Relaxed structures: NbW3CrN5

In NbW3CrN5, every Cr atom was replaced by Al or Ti. Each began in the structure of NbW3CrN5, and the atoms and the lattice relaxed within its symmetry.

NbW3CrN5 (P3m1), spin-polarized, unstable to distortion according to a learned potential, relaxed in PW91 (VASP):
{"group": "P3m1", "cell": {"a": 2.876, "c": 14.159}, "sites": [["Cr", "1a", 0, 0, 0.699], ["N", "1c", "2/3", "1/3", 0.0003], ["N", "1c", "2/3", "1/3", 0.1991], ["N", "1c", "2/3", "1/3", 0.4069], ["N", "1c", "2/3", "1/3", 0.6049], ["N", "1c", "2/3", "1/3", 0.7886], ["Nb", "1a", 0, 0, 0.8915], ["W", "1a", 0, 0, 0.0984], ["W", "1a", 0, 0, 0.3031], ["W", "1a", 0, 0, 0.5082]]}

NbW3AlN5 (P3m1), unstable to distortion according to a learned potential, relaxed in PW91 (VASP):
{"group": "P3m1", "cell": {"a": 2.888, "c": 14.249}, "sites": [["Al", "1a", 0, 0, 0.7022], ["N", "1c", "2/3", "1/3", 0.0028], ["N", "1c", "2/3", "1/3", 0.2004], ["N", "1c", "2/3", "1/3", 0.4038], ["N", "1c", "2/3", "1/3", 0.6031], ["N", "1c", "2/3", "1/3", 0.7882], ["Nb", "1a", 0, 0, 0.8948], ["W", "1a", 0, 0, 0.0996], ["W", "1a", 0, 0, 0.3018], ["W", "1a", 0, 0, 0.5033]]}

NbW3TiN5 (P3m1), relaxed in PW91 (VASP):
{"group": "P3m1", "cell": {"a": 2.9, "c": 14.294}, "sites": [["N", "1c", "2/3", "1/3", 0.0044], ["N", "1c", "2/3", "1/3", 0.2003], ["N", "1c", "2/3", "1/3", 0.4032], ["N", "1c", "2/3", "1/3", 0.5972], ["N", "1c", "2/3", "1/3", 0.7959], ["Nb", "1a", 0, 0, 0.8963], ["Ti", "1a", 0, 0, 0.699], ["W", "1a", 0, 0, 0.1004], ["W", "1a", 0, 0, 0.301], ["W", "1a", 0, 0, 0.5023]]}

NbW3TiN5 (P3m1), held on the lattice of NbW3CrN5, relaxed in PBE (GPAW):
{"group": "P3m1", "cell": {"a": 2.867, "c": 14.124}, "sites": [["N", "1c", "2/3", "1/3", 0.0019], ["N", "1c", "2/3", "1/3", 0.1993], ["N", "1c", "2/3", "1/3", 0.4036], ["N", "1c", "2/3", "1/3", 0.5985], ["N", "1c", "2/3", "1/3", 0.7974], ["Nb", "1a", 0, 0, 0.8964], ["Ti", "1a", 0, 0, 0.6997], ["W", "1a", 0, 0, 0.0994], ["W", "1a", 0, 0, 0.3008], ["W", "1a", 0, 0, 0.5029]]}

NbW3TiN5 (P3m1), held on the lattice of NbW3CrN5, relaxed in PW91 (VASP):
{"group": "P3m1", "cell": {"a": 2.876, "c": 14.16}, "sites": [["N", "1c", "2/3", "1/3", 0.0037], ["N", "1c", "2/3", "1/3", 0.2002], ["N", "1c", "2/3", "1/3", 0.4034], ["N", "1c", "2/3", "1/3", 0.5983], ["N", "1c", "2/3", "1/3", 0.7954], ["Nb", "1a", 0, 0, 0.8961], ["Ti", "1a", 0, 0, 0.699], ["W", "1a", 0, 0, 0.1002], ["W", "1a", 0, 0, 0.3011], ["W", "1a", 0, 0, 0.5027]]}
